Relaxed structures: MgHg2Zn3Te6

In MgHg2Zn3Te6 at 2 GPa, every Te atom was replaced by S or Se. Each began in the structure of MgHg2Zn3Te6, and the atoms and the lattice relaxed at 2 GPa within its symmetry.

MgHg2Zn3Te6 (Pmm2), at 2 GPa, relaxed in r2SCAN+D4:
{"group": "Pmm2", "cell": {"a": 4.376, "b": 4.386, "c": 18.753}, "sites": [["Hg", "1a", 0, 0, 0.0026], ["Hg", "1a", 0, 0, 0.3379], ["Mg", "1d", 0.5, 0.5, 0.8248], ["Te", "1b", 0, 0.5, 0.0935], ["Te", "1b", 0, 0.5, 0.4289], ["Te", "1b", 0, 0.5, 0.7373], ["Te", "1c", 0.5, 0, 0.2463], ["Te", "1c", 0.5, 0, 0.5824], ["Te", "1c", 0.5, 0, 0.9108], ["Zn", "1a", 0, 0, 0.66], ["Zn", "1d", 0.5, 0.5, 0.1701], ["Zn", "1d", 0.5, 0.5, 0.5054]]}

MgHg2Zn3S6 (Pmm2), at 2 GPa, relaxed in HSE06:
{"group": "Pmm2", "cell": {"a": 3.927, "b": 3.931, "c": 16.839}, "sites": [["Hg", "1a", 0, 0, 0.339], ["Hg", "1a", 0, 0, 0.9995], ["Mg", "1d", 0.5, 0.5, 0.8224], ["S", "1b", 0, 0.5, 0.0933], ["S", "1b", 0, 0.5, 0.4329], ["S", "1b", 0, 0.5, 0.7383], ["S", "1c", 0.5, 0, 0.2447], ["S", "1c", 0.5, 0, 0.585], ["S", "1c", 0.5, 0, 0.9053], ["Zn", "1a", 0, 0, 0.6617], ["Zn", "1d", 0.5, 0.5, 0.1691], ["Zn", "1d", 0.5, 0.5, 0.5087]]}

MgHg2Zn3S6 (Pmm2), at 2 GPa, relaxed in PBEsol:
{"group": "Pmm2", "cell": {"a": 3.883, "b": 3.89, "c": 16.733}, "sites": [["Hg", "1a", 0, 0, 0.0005], ["Hg", "1a", 0, 0, 0.3394], ["Mg", "1d", 0.5, 0.5, 0.8218], ["S", "1b", 0, 0.5, 0.0948], ["S", "1b", 0, 0.5, 0.4337], ["S", "1b", 0, 0.5, 0.7361], ["S", "1c", 0.5, 0, 0.2445], ["S", "1c", 0.5, 0, 0.5843], ["S", "1c", 0.5, 0, 0.9059], ["Zn", "1a", 0, 0, 0.6604], ["Zn", "1d", 0.5, 0.5, 0.1698], ["Zn", "1d", 0.5, 0.5, 0.5088]]}

MgHg2Zn3S6 (Pmm2), at 2 GPa, relaxed in r2SCAN:
{"group": "Pmm2", "cell": {"a": 3.904, "b": 3.91, "c": 16.875}, "sites": [["Hg", "1a", 0, 0, 0.3395], ["Hg", "1a", 0, 0, 0.9998], ["Mg", "1d", 0.5, 0.5, 0.8214], ["S", "1b", 0, 0.5, 0.0946], ["S", "1b", 0, 0.5, 0.4345], ["S", "1b", 0, 0.5, 0.7368], ["S", "1c", 0.5, 0, 0.2441], ["S", "1c", 0.5, 0, 0.5849], ["S", "1c", 0.5, 0, 0.9045], ["Zn", "1a", 0, 0, 0.661], ["Zn", "1d", 0.5, 0.5, 0.1695], ["Zn", "1d", 0.5, 0.5, 0.5094]]}

MgHg2Zn3S6 (Pmm2), at 2 GPa, relaxed in r2SCAN+D4:
{"group": "Pmm2", "cell": {"a": 3.889, "b": 3.896, "c": 16.824}, "sites": [["Hg", "1a", 0, 0, 0.3396], ["Hg", "1a", 0, 0, 0.9998], ["Mg", "1d", 0.5, 0.5, 0.8213], ["S", "1b", 0, 0.5, 0.0946], ["S", "1b", 0, 0.5, 0.4345], ["S", "1b", 0, 0.5, 0.7368], ["S", "1c", 0.5, 0, 0.2441], ["S", "1c", 0.5, 0, 0.5849], ["S", "1c", 0.5, 0, 0.9044], ["Zn", "1a", 0, 0, 0.6609], ["Zn", "1d", 0.5, 0.5, 0.1696], ["Zn", "1d", 0.5, 0.5, 0.5094]]}

MgHg2Zn3Se6 (Pmm2), at 2 GPa, relaxed in HSE06:
{"group": "Pmm2", "cell": {"a": 4.113, "b": 4.118, "c": 17.595}, "sites": [["Hg", "1a", 0, 0, 0.0002], ["Hg", "1a", 0, 0, 0.3385], ["Mg", "1d", 0.5, 0.5, 0.8235], ["Se", "1b", 0, 0.5, 0.0929], ["Se", "1b", 0, 0.5, 0.4312], ["Se", "1b", 0, 0.5, 0.7387], ["Se", "1c", 0.5, 0, 0.2453], ["Se", "1c", 0.5, 0, 0.5844], ["Se", "1c", 0.5, 0, 0.9071], ["Zn", "1a", 0, 0, 0.6616], ["Zn", "1d", 0.5, 0.5, 0.1692], ["Zn", "1d", 0.5, 0.5, 0.5076]]}

MgHg2Zn3Se6 (Pmm2), at 2 GPa, relaxed in PBEsol:
{"group": "Pmm2", "cell": {"a": 4.072, "b": 4.079, "c": 17.483}, "sites": [["Hg", "1a", 0, 0, 0.0011], ["Hg", "1a", 0, 0, 0.3389], ["Mg", "1d", 0.5, 0.5, 0.8228], ["Se", "1b", 0, 0.5, 0.0942], ["Se", "1b", 0, 0.5, 0.4321], ["Se", "1b", 0, 0.5, 0.7366], ["Se", "1c", 0.5, 0, 0.2451], ["Se", "1c", 0.5, 0, 0.5838], ["Se", "1c", 0.5, 0, 0.9075], ["Zn", "1a", 0, 0, 0.6605], ["Zn", "1d", 0.5, 0.5, 0.1698], ["Zn", "1d", 0.5, 0.5, 0.5077]]}

MgHg2Zn3Se6 (Pmm2), at 2 GPa, relaxed in r2SCAN:
{"group": "Pmm2", "cell": {"a": 4.092, "b": 4.099, "c": 17.616}, "sites": [["Hg", "1a", 0, 0, 0.0003], ["Hg", "1a", 0, 0, 0.339], ["Mg", "1d", 0.5, 0.5, 0.8226], ["Se", "1b", 0, 0.5, 0.0939], ["Se", "1b", 0, 0.5, 0.4327], ["Se", "1b", 0, 0.5, 0.7374], ["Se", "1c", 0.5, 0, 0.2447], ["Se", "1c", 0.5, 0, 0.5844], ["Se", "1c", 0.5, 0, 0.9061], ["Zn", "1a", 0, 0, 0.661], ["Zn", "1d", 0.5, 0.5, 0.1695], ["Zn", "1d", 0.5, 0.5, 0.5083]]}

MgHg2Zn3Se6 (Pmm2), at 2 GPa, relaxed in r2SCAN+D4:
{"group": "Pmm2", "cell": {"a": 4.077, "b": 4.084, "c": 17.561}, "sites": [["Hg", "1a", 0, 0, 0.0004], ["Hg", "1a", 0, 0, 0.339], ["Mg", "1d", 0.5, 0.5, 0.8225], ["Se", "1b", 0, 0.5, 0.094], ["Se", "1b", 0, 0.5, 0.4328], ["Se", "1b", 0, 0.5, 0.7373], ["Se", "1c", 0.5, 0, 0.2447], ["Se", "1c", 0.5, 0, 0.5843], ["Se", "1c", 0.5, 0, 0.906], ["Zn", "1a", 0, 0, 0.661], ["Zn", "1d", 0.5, 0.5, 0.1696], ["Zn", "1d", 0.5, 0.5, 0.5083]]}
